Crystal record: Hf2Ti2Te3Se3 (P-1)

This crystal was modelled from ZrTiTe3 (P21/m) by replacing Zr by Hf, then making a 2 + 2 superlattice of Te and Se (010) planes (on the ordered crystal's own axes).

How was it computed?
Structure relaxed by PBEsol in the program VASP. Also run on that structure: the hybrid HSE06 (VASP). Relaxed separately: the machine-learned potential SevenNet-l3i5.

Computing times, on virtual CPUs of a shared AMD EPYC server
Method | k-points | One run
PBEsol (VASP) | 5×4×3 | 6.3 min on 16 CPUs
r2SCAN (VASP) | 5×4×3 | 9.9 min on 16 CPUs
TASK (VASP) | 5×4×3 | 32 min on 16 CPUs
HSE06 (VASP) | 3×2×2 | 95 min on 16 CPUs
SevenNet-l3i5 | n/a | under 1 s on 1 CPU
One run is the wall time to compute the 20-atom cell from scratch, at fixed geometry with those k-points, plus any analysis of its bands, orbitals and charges, which differs between methods.

The spins were started parallel, and another order may lie lower.

Where are the atoms?
The crystal is triclinic (P-1). Its primitive cell in extended XYZ format, in Å:
20
Lattice="-1.6614 6.4639 -0.0012 0.0142 0.0022 7.4346 9.5364 0.034 0.0182" pbc="T T T"
Ti 2.769 2.436 2.978
Ti 2.789 2.477 6.307
Ti 5.1 4.023 1.144
Ti 5.12 4.064 4.474
Hf -0.368 1.518 2.906
Hf -0.348 1.429 6.38
Hf 8.237 5.071 1.071
Hf 8.257 4.983 4.546
Se 7.026 3.375 2.799
Se 0.864 3.125 4.652
Se 3.437 4.849 2.809
Se 4.452 1.651 4.643
Se 0.107 6.431 2.812
Se 7.782 0.069 4.639
Te 6.971 3.335 6.527
Te 0.918 3.165 0.924
Te 3.525 5.012 6.505
Te 4.364 1.488 0.946
Te 0.294 6.297 6.474
Te 7.595 0.203 0.977

What is known of its stability?
At 0 K, SevenNet-l3i5 finds no imaginary vibration in a supercell of 80 atoms.

What does the calculation predict?
Property | Method and value
Formation energy (eV/atom) | PBEsol gives −1.001, SevenNet-l3i5 gives −1.001
Spin moment per atom (μB) | PBEsol gives 0.05, HSE06 gives 0.21
Volume per atom (Å³) | PBEsol gives 22.94, SevenNet-l3i5 gives 24.35
Bulk modulus (GPa) | SevenNet-l3i5 gives 42

It has no band gap in PBEsol, and the states at the Fermi level are mainly Ti d and Hf d.